Relaxed structures: Ge4Si

In Ge4Si, every Si atom was replaced by C or Sn. Each began in the structure of Ge4Si, and the atoms and the lattice relaxed within its symmetry.

Ge4C (C2/m), relaxed in PBE (GPAW):
{"group": "C2/m", "cell": {"a": 19.458, "b": 3.729, "c": 5.362, "beta": 105.5}, "sites": [["C", "4i", 0.1503, 0, 0.0508], ["Ge", "4i", 0.058, 0.5, 0.4562], ["Ge", "4i", 0.0599, 0, 0.1693], ["Ge", "4i", 0.1561, 0.5, 0.8541], ["Ge", "4i", 0.2414, 0, 0.3457]]}

Ge4Sn (C2/m), relaxed in PBE (GPAW):
{"group": "C2/m", "cell": {"a": 21.812, "b": 4.2, "c": 5.954, "beta": 105.75}, "sites": [["Ge", "4i", 0.0467, 0, 0.1764], ["Ge", "4i", 0.0468, 0.5, 0.4145], ["Ge", "4i", 0.147, 0.5, 0.7432], ["Ge", "4i", 0.2468, 0.5, 0.6144], ["Sn", "4i", 0.1504, 0, 0.017]]}
